CsNaY2Se4 (P-6m2)

CsNaY2Se4 was built from CsRbY2Se4 (P-6m2) by replacing Rb by Na.

Method
Structure relaxed by r2SCAN in the program VASP. Relaxed separately: the hybrid HSE06 (VASP).

Computing times, on virtual CPUs of a shared Intel Xeon server
Method | k-points | One run
r2SCAN (VASP) | 7×7×2 | 3.4 min on 1 CPU
r2SCANh (VASP) | 4×4×1 | 2.8 min on 8 CPUs
HSE06 (VASP) | 4×4×1 | 1.9 min on 8 CPUs
One run is the wall time to compute the 8-atom cell from scratch, at fixed geometry with those k-points, plus any analysis of its bands, orbitals and charges, which differs between methods. Semilocal runs correct the energies, forces and stresses of r2SCANh (VASP) and HSE06 (VASP) for a coarse k-mesh, and a single run's time leaves them out.

For the thermal conductivity, force constants were fitted to randomly displaced supercells, with k-meshes of their own, for the phonons' Boltzmann equation with three-phonon, four-phonon and isotope scattering. The crystal is perfect, ordered and at its 0 K volume, and conduction and scattering by electrons are left out. With r2SCAN or PBEsol, half of about 90 measured crystals came within a fifth and nine in ten within a factor of 2, not counting the softest and most anharmonic, for which no value is given. Heat that tunnels between modes is added, by Wigner's formula. Where no program gave Born charges under r2SCAN, PBEsol's were used, which in eleven tests changed a value by up to 4%. A random alloy can conduct several times less than an ordered one, and tens of times less if its masses differ widely. A learned potential lacks long-range dipole forces, and is typically 10 to 25% from DFT. The HSE06 k-mesh is coarse, which can put its gap about 0.05 eV off.

Structure
The crystal is hexagonal (P-6m2). Its primitive cell in JSON:
{"lattice_angstrom": [[4.1754, 0.0, 0.0], [-2.0877, 3.616, 0.0], [0.0, 0.0, 15.4791]], "species": ["Se", "Se", "Se", "Se", "Na", "Y", "Y", "Cs"], "fractional": [[0.0, 0.0, 0.3746], [0.0, 0.0, 0.6254], [0.3333, 0.6667, 0.1704], [0.3333, 0.6667, 0.8296], [0.3333, 0.6667, 0.5], [0.6667, 0.3333, 0.2723], [0.6667, 0.3333, 0.7277], [0.0, 0.0, 0.0]]}

Properties
Band gap (eV): r2SCAN gives 2.26, HSE06 gives 2.72
Formation energy (eV/atom): r2SCAN gives −2.007, HSE06 gives −1.938
Volume per atom (Å³): r2SCAN gives 29.21, HSE06 gives 29.14
Mean lattice thermal conductivity at 300 K (W/(m K)): r2SCAN gives 2.35

In r2SCAN the gap is indirect; the valence edge is mainly Se p; the conduction edge is mainly Y d.

Stability
At 0 K, PBEsol in the program VASP finds no imaginary vibration at the zone centre.